Relaxed structures: CuTe

Biaxial strain was applied to a sheet of CuTe in its plane. Positive strain is tensile. Only the atoms relaxed in the strained cells.

A sheet of CuTe, relaxed in PBE (GPAW):
4
Lattice="3.2447 0 0 0 4.0539 0 0 0 16.893" pbc="T T F"
Te 0 0 6.526
Cu 0 2.027 8.172
Cu 1.622 0 8.721
Te 1.622 2.027 10.367

A sheet of CuTe, +1.5% biaxial strain in its plane, relaxed in PBE (GPAW):
4
Lattice="3.2965 0 0 0 4.1141 0 0 0 16.893" pbc="T T F"
Te 0 0 6.556
Cu 0 2.057 8.184
Cu 1.648 0 8.709
Te 1.648 2.057 10.337

A sheet of CuTe, +3% biaxial strain in its plane, relaxed in PBE (GPAW):
4
Lattice="3.3452 0 0 0 4.1749 0 0 0 16.893" pbc="T T F"
Te 0 0 6.584
Cu 0 2.087 8.194
Cu 1.673 0 8.699
Te 1.673 2.087 10.309

A sheet of CuTe, +4.5% biaxial strain in its plane, relaxed in PBE (GPAW):
4
Lattice="3.3939 0 0 0 4.2357 0 0 0 16.893" pbc="T T F"
Te 0 0 6.61
Cu 0 2.118 8.204
Cu 1.697 0 8.689
Te 1.697 2.118 10.283

A sheet of CuTe, +4.5% biaxial strain in its plane, relaxed in PBEsol (VASP):
4
Lattice="3.3372 0 0 0 4.1268 0 0 0 16.893" pbc="T T F"
Te 0 0 6.62
Cu 0 2.063 8.218
Cu 1.669 0 8.675
Te 1.669 2.063 10.273

A sheet of CuTe, +4.5% biaxial strain in its plane, relaxed in r2SCAN (GPAW):
4
Lattice="3.4079 0 0 0 4.1847 0 0 0 16.893" pbc="T T F"
Te 0 0 6.636
Cu 0 2.092 8.229
Cu 1.704 0 8.664
Te 1.704 2.092 10.257
